Relaxed structures: MgInF5

One point defect at a time was put into MgInF5: F vacancy (site 1 of 3); In-on-Mg antisite; Mg interstitial. The perfect cell has 28 atoms. Its lattice was held, and the atoms relaxed.

A neutral F vacancy (site 1 of 3) in MgInF5 (C2/c), 28-atom cell, spin-polarized, relaxed in r2SCAN:
27
Lattice="0 -6.3764 0 -1.3038 3.1882 -6.6281 8.6576 0 0.0334" pbc="T T T"
Mg 7.328 -3.172 -6.578
F 2.804 -2.041 -6.436
F 7.06 1.239 -6.314
F 0.395 -3.235 -5.749
F 4.657 -0.196 -5.61
In 2.269 -3.631 -4.959
F 6.598 -2.468 -4.942
In 6.598 -0.32 -4.942
F -0.12 -0.196 -4.307
F 4.142 -3.235 -4.169
F 6.135 1.239 -3.57
F 1.733 -2.041 -3.481
Mg 5.867 -3.172 -3.306
Mg 1.471 -0.056 -3.232
F 5.689 -1.178 -3.056
F 1.217 -4.525 -2.873
F 3.309 0.219 -2.696
F 7.574 -2.915 -2.391
F 5.067 -3.907 -1.696
In 5.078 0.309 -1.675
In 0.763 -2.879 -1.614
F 0.774 -0.719 -1.593
F 6.925 0.274 -0.864
F 2.532 -2.97 -0.593
F 4.625 -1.337 -0.416
F 0.153 -4.366 -0.233
Mg 4.371 -3.244 -0.057

A neutral F vacancy (site 1 of 3) in MgInF5 (C2/c), 28-atom cell, spin-polarized, relaxed in PBEsol:
27
Lattice="0 -6.4054 0 -1.303 3.2027 -6.6528 8.6824 0 0.0276" pbc="T T T"
Mg 7.343 -3.192 -6.606
F 2.815 -2.04 -6.478
F 7.075 1.238 -6.347
F 0.392 -3.267 -5.767
F 4.671 -0.187 -5.624
In 2.279 -3.616 -4.979
F 6.62 -2.466 -4.965
In 6.62 -0.315 -4.965
F -0.114 -0.187 -4.335
F 4.165 -3.267 -4.192
F 6.164 1.238 -3.583
F 1.743 -2.04 -3.48
Mg 5.897 -3.192 -3.325
Mg 1.468 -0.056 -3.232
F 5.709 -1.188 -3.068
F 1.243 -4.538 -2.907
F 3.323 0.222 -2.723
F 7.611 -2.933 -2.412
F 5.093 -3.932 -1.712
In 5.087 0.302 -1.687
In 0.774 -2.901 -1.618
F 0.768 -0.729 -1.593
F 6.932 0.27 -0.866
F 2.537 -2.981 -0.582
F 4.618 -1.335 -0.399
F 0.152 -4.391 -0.238
Mg 4.392 -3.259 -0.073

A neutral F vacancy (site 1 of 3) in MgInF5 (C2/c), 28-atom cell, spin-polarized, relaxed in r2SCAN+rVV10:
27
Lattice="0 -6.3558 0 -1.3029 3.1779 -6.6066 8.6244 0 0.0386" pbc="T T T"
Mg 7.298 -3.162 -6.555
F 2.777 -2.038 -6.405
F 7.017 1.236 -6.296
F 0.387 -3.239 -5.721
F 4.628 -0.203 -5.573
In 2.257 -3.639 -4.94
F 6.569 -2.464 -4.921
In 6.569 -0.322 -4.921
F -0.114 -0.203 -4.308
F 4.127 -3.239 -4.16
F 1.737 -2.038 -3.476
F 6.121 1.236 -3.546
Mg 5.84 -3.162 -3.287
Mg 1.471 -0.056 -3.238
F 5.655 -1.176 -3.04
F 1.203 -4.507 -2.876
F 3.297 0.231 -2.688
F 7.537 -2.894 -2.376
F 5.039 -3.886 -1.679
In 5.057 0.314 -1.662
In 0.76 -2.864 -1.613
F 0.777 -0.708 -1.595
F 6.904 0.284 -0.86
F 2.52 -2.947 -0.586
F 4.614 -1.33 -0.398
F 0.162 -4.354 -0.235
Mg 4.345 -3.234 -0.037

A neutral In-on-Mg antisite in MgInF5 (C2/c), 28-atom cell, relaxed in r2SCAN:
{"group": "P-1", "cell": {"a": 6.376, "b": 7.47, "c": 8.658, "alpha": 100.25, "beta": 90.0, "gamma": 115.27}, "sites": [["F", "2i", 0.0185, 0.2758, 0.1167], ["F", "2i", 0.0317, 0.4353, 0.7307], ["F", "2i", 0.1582, 0.1334, 0.8133], ["F", "2i", 0.1765, 0.9769, 0.444], ["F", "2i", 0.178, 0.3696, 0.4234], ["F", "2i", 0.3247, 0.6311, 0.065], ["F", "2i", 0.3306, 0.0204, 0.0643], ["F", "2i", 0.3566, 0.86, 0.6692], ["F", "2i", 0.4687, 0.5423, 0.7565], ["F", "2i", 0.4785, 0.7506, 0.3853], ["In", "1a", 0, 0, 0], ["In", "2i", 0.1802, 0.2475, 0.6123], ["In", "2i", 0.3277, 0.7379, 0.8648], ["Mg", "1f", 0.5, 0, 0.5], ["Mg", "2i", 0.2518, 0.5158, 0.2516]]}

A neutral In-on-Mg antisite in MgInF5 (C2/c), 28-atom cell, relaxed in PBEsol:
{"group": "P-1", "cell": {"a": 6.405, "b": 7.498, "c": 8.682, "alpha": 100.17, "beta": 90.0, "gamma": 115.29}, "sites": [["F", "2i", 0.0222, 0.8664, 0.1867], ["F", "2i", 0.073, 0.5399, 0.7597], ["F", "2i", 0.1847, 0.3664, 0.4217], ["F", "2i", 0.2005, 0.0244, 0.5543], ["F", "2i", 0.258, 0.2756, 0.1162], ["F", "2i", 0.2707, 0.75, 0.386], ["F", "2i", 0.3083, 0.977, 0.938], ["F", "2i", 0.3134, 0.6334, 0.0661], ["F", "2i", 0.4051, 0.4383, 0.7276], ["F", "2i", 0.4981, 0.1387, 0.3293], ["In", "1a", 0, 0, 0], ["In", "2i", 0.0679, 0.2473, 0.6123], ["In", "2i", 0.4097, 0.7373, 0.8647], ["Mg", "1f", 0.5, 0, 0.5], ["Mg", "2i", 0.2636, 0.5155, 0.2517]]}

A neutral In-on-Mg antisite in MgInF5 (C2/c), 28-atom cell, relaxed in r2SCAN+rVV10:
{"group": "P-1", "cell": {"a": 6.356, "b": 7.446, "c": 8.624, "alpha": 100.31, "beta": 90.0, "gamma": 115.26}, "sites": [["F", "2i", 0.0193, 0.2773, 0.1145], ["F", "2i", 0.0304, 0.4324, 0.736], ["F", "2i", 0.1626, 0.133, 0.8135], ["F", "2i", 0.1692, 0.3705, 0.4243], ["F", "2i", 0.1773, 0.979, 0.4412], ["F", "2i", 0.3292, 0.0162, 0.0668], ["F", "2i", 0.3343, 0.6292, 0.0636], ["F", "2i", 0.3518, 0.8593, 0.6686], ["F", "2i", 0.4705, 0.546, 0.7508], ["F", "2i", 0.4783, 0.7502, 0.3857], ["In", "1a", 0, 0, 0], ["In", "2i", 0.1799, 0.2479, 0.6121], ["In", "2i", 0.3283, 0.7387, 0.8654], ["Mg", "1f", 0.5, 0, 0.5], ["Mg", "2i", 0.2518, 0.5157, 0.2514]]}

A neutral Mg interstitial in MgInF5 (C2/c), 28-atom cell, relaxed in r2SCAN:
29
Lattice="0 -6.3764 0 -1.3038 3.1882 -6.6281 8.6576 0 0.0334" pbc="T T T"
Mg 2.903 -0.078 -6.449
F 7.009 1.221 -6.282
F 0.675 -3.338 -6.136
F 2.935 -1.923 -6.104
F 4.901 -0.102 -5.856
In 2.332 -3.567 -4.979
F 6.788 -2.647 -4.994
In 6.716 -0.446 -4.901
F 2.485 0.611 -4.664
F -0.001 -0.614 -4.409
F 4.199 -3.694 -4.115
F 0.646 -4.276 -3.69
F 6.481 1.204 -3.606
Mg 5.949 -3.324 -3.38
F 2.082 -2.132 -3.406
F 5.756 -1.338 -3.225
Mg 1.287 0.133 -3.249
F 7.585 -2.852 -2.16
In 4.492 0.382 -1.963
F 2.042 -5.013 -1.91
In 0.987 -3.143 -1.829
F 0.718 -0.937 -1.751
F 5.192 -3.315 -1.542
F 6.994 -0.121 -0.882
Mg 6.553 -1.958 -0.72
F 2.481 -2.785 -0.487
F 0.07 -4.394 -0.316
Mg 0.154 -0.031 -0.1
F 4.738 -1.331 -0.019

A neutral Mg interstitial in MgInF5 (C2/c), 28-atom cell, relaxed in PBEsol:
29
Lattice="0 -6.4054 0 -1.303 3.2027 -6.6528 8.6824 0 0.0276" pbc="T T T"
Mg 2.911 -0.079 -6.48
F 7.023 1.235 -6.297
F 0.685 -3.365 -6.15
F 2.952 -1.934 -6.122
F 4.917 -0.102 -5.892
In 2.346 -3.587 -4.998
F 6.805 -2.64 -5.025
In 6.73 -0.435 -4.924
F 2.496 0.607 -4.684
F -0.011 -0.605 -4.423
F 4.199 -3.732 -4.111
F 0.661 -4.299 -3.698
F 6.489 1.216 -3.621
Mg 5.962 -3.326 -3.406
F 2.085 -2.141 -3.424
F 5.74 -1.331 -3.262
Mg 1.301 0.11 -3.26
F 7.61 -2.86 -2.182
In 4.548 0.425 -1.956
F 2.06 -5.068 -1.914
In 0.996 -3.178 -1.849
F 0.727 -0.961 -1.751
F 5.215 -3.314 -1.554
F 7.023 -0.124 -0.895
Mg 6.58 -1.965 -0.727
F 2.486 -2.809 -0.507
F 0.073 -4.407 -0.321
Mg 0.161 -0.028 -0.101
F 4.744 -1.336 -0.023

A neutral Mg interstitial in MgInF5 (C2/c), 28-atom cell, relaxed in r2SCAN+rVV10:
29
Lattice="0 -6.3558 0 -1.3029 3.1779 -6.6066 8.6244 0 0.0386" pbc="T T T"
Mg 2.881 -0.082 -6.424
F 6.985 1.218 -6.261
F 0.673 -3.312 -6.127
F 2.936 -1.924 -6.086
F 4.876 -0.096 -5.827
In 2.32 -3.557 -4.959
F 6.767 -2.644 -4.966
In 6.69 -0.45 -4.878
F 2.481 0.609 -4.642
F 0.011 -0.633 -4.41
F 4.194 -3.699 -4.114
F 0.627 -4.26 -3.683
F 6.48 1.19 -3.576
Mg 5.928 -3.325 -3.361
F 2.091 -2.128 -3.384
F 5.728 -1.34 -3.201
Mg 1.27 0.149 -3.241
F 7.551 -2.838 -2.15
In 4.458 0.376 -1.958
F 2.04 -4.977 -1.907
In 0.98 -3.121 -1.817
F 0.707 -0.922 -1.752
F 5.163 -3.319 -1.534
F 6.957 -0.109 -0.87
Mg 6.52 -1.946 -0.715
F 2.454 -2.766 -0.455
F 0.059 -4.381 -0.32
Mg 0.15 -0.028 -0.1
F 4.71 -1.328 -0.028
